ScCoTiSi2 (C2/m)

The starting structure is a calculated one from the Open Quantum Materials Database.

We optimised the atoms and lattice with plane-wave r2SCAN in our DFT code, keeping the symmetry. We then ran the hybrid HSE06 (our DFT code) on the result. For comparison we relaxed it with PBEsol (our DFT code) and the machine-learned potential MACE-MPA-0.

Computing times, on virtual CPUs of a shared AMD EPYC server
Method | k-points | One run
r2SCAN (our DFT code) | 9×9×4 | 89 s on 1 CPU
r2SCAN (VASP) | 9×9×4 | not given
PBEsol (our DFT code) | 9×9×4 | 60 s on 1 CPU
r2SCAN+rVV10 (our DFT code) | 9×9×4 | 75 s on 1 CPU
HSE06 (our DFT code) | 9×9×4 | 94 s on 8 CPUs
HSE03 (our DFT code) | 9×9×4 | 58 s on 8 CPUs
MACE-MPA-0 | n/a | under 1 s on 1 CPU
One run is the wall time to compute the 10-atom cell from scratch, at fixed geometry with those k-points, plus any analysis of its bands, orbitals and charges, which differs between methods.

The properties listed below are for a state with no moment on Co. HSE06 tends to make a metal's bands too wide and its moments too large, so a GGA is often nearer to measurement. The density of states is a broadened average over interpolated bands, and can be 20% or more from the value at the Fermi level itself.

The crystal is monoclinic (C2/m). Its primitive cell in extended XYZ format, in Å:
10
Lattice="4.7608 -1.9425 -0.0001 4.7608 1.9425 -0.0001 -4.5196 0 7.9881" pbc="T T T"
Si -0.836 0 7.375
Si 5.838 0 0.613
Si 1.763 0 4.946
Si 3.239 0 3.042
Sc -0.746 0 1.419
Sc 5.747 0 6.569
Ti -1.023 0 4.77
Ti 6.025 0 3.218
Co 2.076 0 1.003
Co 2.926 0 6.985

At 0 K, PBEsol finds no imaginary vibration at the zone centre.

Property | r2SCAN | HSE06 | PBEsol | MACE-MPA-0
Formation energy (eV/atom) | −0.780 | n/a | −0.861 | −0.799
Volume per atom (Å³) | 14.77 | n/a | 14.53 | 14.80
Bulk modulus (GPa) | n/a | n/a | 150 | 145
Density of states at E_F (states/eV per atom) | 0.52 | 0.29 | 0.59 | n/a
Shear modulus (GPa) | n/a | n/a | 95 | 84
Debye temperature from elasticity (K) | n/a | n/a | 606 | 571
Highest phonon at Γ (cm⁻¹) | n/a | n/a | 448 | 438

It has no band gap in r2SCAN, and the states at the Fermi level are mainly Ti d and Co d. It has none in HSE06 or HSE03 either.